Orthorhombic Mg3P2O8 from first principles

Mg3P2O8 was modelled from Mg3V2O8 (Cmce) by replacing V by P.

We optimised the atoms and lattice with plane-wave r2SCAN in VASP, keeping the symmetry. We then ran the hybrid HSE06 (VASP) on the result. For comparison we relaxed it with PBEsol (VASP).

Computing times, on virtual CPUs of a shared Intel Xeon server
Method | k-points | One run
r2SCAN (VASP) | 4×4×3 | 4.1 min on 2 CPUs
PBEsol (VASP) | 4×4×3 | 2.1 min on 2 CPUs
MS-PBEl (VASP) | 4×4×3 | 3.4 min on 2 CPUs
mBJ (VASP) | 4×4×3 | 6 min on 2 CPUs
HSE06 (VASP) | 3×3×2 | 5.8 min on 16 CPUs
One run is the wall time to compute the 26-atom cell from scratch, at fixed geometry with those k-points, plus any analysis of its bands, orbitals and charges, which differs between methods.

The formation energy's elemental references include orthorhombic P.

data_Mg3P2O8
_symmetry_space_group_name_H-M 'Cmce'
_symmetry_Int_Tables_number 64
_cell_length_a 5.884
_cell_length_b 10.904
_cell_length_c 7.913
_cell_angle_alpha 90
_cell_angle_beta 90
_cell_angle_gamma 90
loop_
_atom_site_label
_atom_site_fract_x
_atom_site_fract_y
_atom_site_fract_z
O1 0 0.0081 0.2571
O2 0 0.2404 0.2805
O3 0.2844 0.1185 0.0071
Mg1 0 0 0
Mg2 0.25 0.3593 0.25
P1 0 0.1213 0.3841

Mg has 6 O at 1.98 to 2.19 Å; P has 4 O at 1.53 to 1.59 Å.

At 0 K, the machine-learned potential PET-OMat-S finds no imaginary vibration at the zone centre.

Method | Band gap (eV) | Formation energy (eV/atom) | Volume per atom (Å³) | Harmonic-mean electron mass (m_e)
r2SCAN | 5.96 | −2.859 | 9.76 | 0.442
HSE06 | 7.10 | n/a | n/a | n/a
PBEsol | 4.91 | −2.675 | 9.87 | 0.432

In r2SCAN the gap is indirect; the valence edge is mainly O p; the conduction edge is mainly O s and Mg s.

A sample of this composition has been made, with a cell that fits P21/c (Tena et al., 2022).